Relaxed structures: SrAg4Ge2

Films of SrAg4Ge2 with (100) faces were cut to different thicknesses. Each has the bulk's composition, and bare surfaces. Indices refer to the conventional cell of the ordered crystal (Cmmm). The in-plane lattice was held at the bulk's, and all atoms relaxed.

SrAg4Ge2 (Cmmm), relaxed in PBEsol:
{"group": "Cmmm", "cell": {"a": 4.392, "b": 14.239, "c": 4.406}, "sites": [["Ag", "4i", 0, 0.3146, 0], ["Ag", "4j", 0, 0.1852, 0.5], ["Ge", "4j", 0, 0.4126, 0.5], ["Sr", "2a", 0, 0, 0]]}

The (100) surface of SrAg4Ge2 (Cmmm), 4.4 Å film, relaxed in r2SCAN:
14
Lattice="14.4182 0 0 0 4.4508 0 0 0 15.1936" pbc="T T F"
Ag 4.426 2.225 6.448
Ag 9.992 2.225 6.448
Sr 7.209 0 6.545
Ag 2.594 0 6.587
Ag 11.824 0 6.587
Ge 1.279 2.225 6.629
Ge 13.139 2.225 6.629
Sr 0 0 8.648
Ag 4.615 0 8.607
Ag 9.803 0 8.607
Ge 5.93 2.225 8.565
Ge 8.488 2.225 8.565
Ag 2.783 2.225 8.746
Ag 11.635 2.225 8.746

The (100) surface of SrAg4Ge2 (Cmmm), 4.4 Å film, relaxed in PBEsol:
14
Lattice="14.2401 0 0 0 4.4053 0 0 0 15.1936" pbc="T T F"
Ge 1.283 2.203 6.527
Ag 4.41 2.203 6.504
Ag 9.83 2.203 6.504
Ge 12.957 2.203 6.527
Ag 2.589 0 6.585
Sr 7.12 0 6.616
Ag 11.651 0 6.585
Sr 0 0 8.578
Ag 4.531 0 8.609
Ag 9.709 0 8.609
Ag 2.71 2.203 8.69
Ge 5.837 2.203 8.666
Ge 8.403 2.203 8.666
Ag 11.53 2.203 8.69

The (100) surface of SrAg4Ge2 (Cmmm), 6.6 Å film, relaxed in r2SCAN:
21
Lattice="14.4182 0 0 0 4.4508 0 0 0 17.3871" pbc="T T F"
Ge 1.227 2.225 6.277
Ge 13.191 2.225 6.277
Ag 2.55 0 6.436
Ag 11.868 0 6.436
Sr 7.209 0 6.633
Ag 4.287 2.225 6.673
Ag 10.131 2.225 6.673
Sr 0 0 8.694
Ag 4.391 0 8.694
Ag 10.027 0 8.694
Ag 2.349 2.225 8.694
Ge 5.954 2.225 8.694
Ge 8.464 2.225 8.694
Ag 12.069 2.225 8.694
Ag 4.287 2.225 10.714
Ag 10.131 2.225 10.714
Sr 7.209 0 10.754
Ag 2.55 0 10.951
Ag 11.868 0 10.951
Ge 1.227 2.225 11.11
Ge 13.191 2.225 11.11

The (100) surface of SrAg4Ge2 (Cmmm), 6.6 Å film, relaxed in PBEsol:
21
Lattice="14.2401 0 0 0 4.4053 0 0 0 17.3871" pbc="T T F"
Ge 1.238 2.203 6.277
Ge 13.002 2.203 6.277
Ag 2.528 0 6.476
Ag 11.713 0 6.476
Sr 7.12 0 6.65
Ag 4.237 2.203 6.689
Ag 10.003 2.203 6.689
Sr 0 0 8.694
Ag 4.344 0 8.694
Ag 9.896 0 8.694
Ag 2.321 2.203 8.694
Ge 5.864 2.203 8.694
Ge 8.376 2.203 8.694
Ag 11.92 2.203 8.694
Sr 7.12 0 10.737
Ag 4.237 2.203 10.698
Ag 10.003 2.203 10.698
Ag 2.528 0 10.912
Ag 11.713 0 10.912
Ge 1.238 2.203 11.11
Ge 13.002 2.203 11.11

The (100) surface of SrAg4Ge2 (Cmmm), 8.8 Å film, relaxed in r2SCAN:
28
Lattice="14.4182 0 0 0 4.4508 0 0 0 19.5807" pbc="T T F"
Sr 7.209 0 6.5
Ge 1.207 2.225 6.461
Ge 13.211 2.225 6.461
Ag 2.457 0 6.61
Ag 11.961 0 6.61
Ag 4.191 2.225 6.552
Ag 10.227 2.225 6.552
Ge 5.964 2.225 8.44
Ge 8.455 2.225 8.44
Ag 4.474 0 8.649
Ag 9.944 0 8.649
Ag 2.529 2.225 8.839
Ag 11.89 2.225 8.839
Sr 0 0 8.872
Sr 7.209 0 10.709
Ag 4.681 2.225 10.742
Ag 9.738 2.225 10.742
Ag 2.735 0 10.931
Ag 11.683 0 10.931
Ge 1.246 2.225 11.141
Ge 13.173 2.225 11.141
Ag 4.752 0 12.97
Ag 9.666 0 12.97
Ag 3.018 2.225 13.029
Ag 11.4 2.225 13.029
Sr 0 0 13.08
Ge 6.002 2.225 13.12
Ge 8.416 2.225 13.12

The (100) surface of SrAg4Ge2 (Cmmm), 8.8 Å film, relaxed in PBEsol:
28
Lattice="14.2401 0 0 0 4.4053 0 0 0 19.5807" pbc="T T F"
Sr 7.12 0 6.545
Ge 1.224 2.203 6.456
Ge 13.016 2.203 6.456
Ag 2.466 0 6.621
Ag 11.774 0 6.621
Ag 4.178 2.203 6.58
Ag 10.062 2.203 6.58
Ge 5.876 2.203 8.498
Ge 8.364 2.203 8.498
Ag 4.429 0 8.66
Ag 9.811 0 8.66
Sr 0 0 8.838
Ag 2.512 2.203 8.823
Ag 11.728 2.203 8.823
Sr 7.12 0 10.742
Ag 4.608 2.203 10.758
Ag 9.632 2.203 10.758
Ag 2.691 0 10.921
Ag 11.549 0 10.921
Ge 1.244 2.203 11.083
Ge 12.997 2.203 11.083
Sr 0 0 13.035
Ag 4.654 0 12.96
Ag 9.586 0 12.96
Ag 2.942 2.203 13
Ag 11.298 2.203 13
Ge 5.896 2.203 13.125
Ge 8.345 2.203 13.125

The (100) surface of SrAg4Ge2 (Cmmm), 11.0 Å film, relaxed in r2SCAN:
35
Lattice="14.4182 0 0 0 4.4508 0 0 0 21.7742" pbc="T T F"
Ge 1.222 2.225 6.285
Ge 13.197 2.225 6.285
Ag 2.552 0 6.525
Ag 11.866 0 6.525
Sr 7.209 0 6.568
Ag 4.338 2.225 6.572
Ag 10.08 2.225 6.572
Ge 5.949 2.225 8.613
Ge 8.469 2.225 8.613
Sr 0 0 8.652
Ag 4.487 0 8.706
Ag 9.931 0 8.706
Ag 2.541 2.225 8.686
Ag 11.877 2.225 8.686
Ag 2.66 0 10.887
Sr 7.209 0 10.887
Ag 11.758 0 10.887
Ge 1.199 2.225 10.887
Ag 4.533 2.225 10.887
Ag 9.885 2.225 10.887
Ge 13.22 2.225 10.887
Sr 0 0 13.122
Ag 4.487 0 13.068
Ag 9.931 0 13.068
Ag 2.541 2.225 13.088
Ag 11.877 2.225 13.088
Ge 5.949 2.225 13.162
Ge 8.469 2.225 13.162
Ag 2.552 0 15.249
Sr 7.209 0 15.206
Ag 11.866 0 15.249
Ag 4.338 2.225 15.203
Ag 10.08 2.225 15.203
Ge 1.222 2.225 15.49
Ge 13.197 2.225 15.49

The (100) surface of SrAg4Ge2 (Cmmm), 11.0 Å film, relaxed in PBEsol:
35
Lattice="14.2401 0 0 0 4.4053 0 0 0 21.7742" pbc="T T F"
Ge 1.241 2.203 6.318
Ge 12.999 2.203 6.318
Ag 2.542 0 6.579
Sr 7.12 0 6.6
Ag 11.698 0 6.579
Ag 4.301 2.203 6.609
Ag 9.94 2.203 6.609
Ge 5.863 2.203 8.649
Ge 8.377 2.203 8.649
Sr 0 0 8.672
Ag 4.438 0 8.731
Ag 9.802 0 8.731
Ag 2.52 2.203 8.707
Ag 11.72 2.203 8.707
Ag 2.62 0 10.887
Sr 7.12 0 10.887
Ag 11.62 0 10.887
Ge 1.198 2.203 10.887
Ag 4.469 2.203 10.887
Ag 9.771 2.203 10.887
Ge 13.042 2.203 10.887
Ag 4.438 0 13.043
Ag 9.802 0 13.043
Sr 0 0 13.102
Ag 2.52 2.203 13.067
Ge 5.863 2.203 13.126
Ge 8.377 2.203 13.126
Ag 11.72 2.203 13.067
Ag 2.542 0 15.195
Sr 7.12 0 15.174
Ag 11.698 0 15.195
Ag 4.301 2.203 15.165
Ag 9.94 2.203 15.165
Ge 1.241 2.203 15.456
Ge 12.999 2.203 15.456
